Relaxed structures: BaIn2Al2

The amount of Si in BaIn2Al2 was varied, by putting it in place of one Al atom (4-fold site) in cells of 25 and 10 atoms. In each cell the atoms and the lattice relaxed.

BaIn2Al2 (Imm2), relaxed in PBEsol (VASP):
{"group": "Imm2", "cell": {"a": 4.736, "b": 4.745, "c": 11.572}, "sites": [["Al", "2a", 0, 0, 0.3783], ["Al", "2b", 0, 0.5, 0.2545], ["Ba", "2a", 0, 0, 0.9991], ["In", "2a", 0, 0, 0.6128], ["In", "2b", 0, 0.5, 0.7553]]}

Si substituting for Al (4-fold site) in BaIn2Al2 (Imm2), 10% Si, relaxed in PBEsol (VASP):
25
Lattice="-7.1368 2.3815 5.7216 -7.1368 2.3815 -5.7216 -2.3765 -7.1371 5.7216" pbc="T T T"
Ba -7.13 2.377 -5.653
Si -7.136 0.002 -2.803
In -9.619 2.425 -2.786
Al -7.155 2.331 -1.518
Ba -9.535 0.001 -0.077
Ba -4.737 0.003 -0.077
In -7.131 -2.323 1.208
In -7.141 2.327 1.208
In -11.893 -2.376 1.291
In -2.387 -2.391 1.396
In -11.885 2.395 1.396
In -7.097 -4.652 2.911
Al -9.484 -2.34 2.908
Al -4.82 -2.347 2.931
In -11.79 -0.04 2.936
In -7.136 0.002 2.921
Al -9.452 2.351 2.931
Al -14.254 0.055 4.204
Al -4.756 -4.757 4.323
Al -9.461 -0.009 4.399
Al -4.811 0.014 4.399
Ba -11.893 -2.376 5.717
Ba -7.142 -2.373 5.79
Al -7.165 -4.793 8.629
In -9.552 -2.481 8.632

Si substituting for Al (4-fold site) in BaIn2Al2 (Imm2), 25% Si, relaxed in PBEsol (VASP):
10
Lattice="-2.4146 2.3921 5.5961 2.4146 -2.3921 5.5961 4.8232 4.7779 0" pbc="T T T"
In 2.408 2.398 1.284
Si 4.825 2.387 2.849
In 2.413 -0.002 2.869
Al -0.002 2.391 2.872
In 2.41 4.779 2.872
Al 4.819 4.715 4.163
Ba -2.401 2.382 5.609
Ba 2.398 2.399 5.609
In 4.827 4.769 6.88
Al 2.416 2.452 9.76
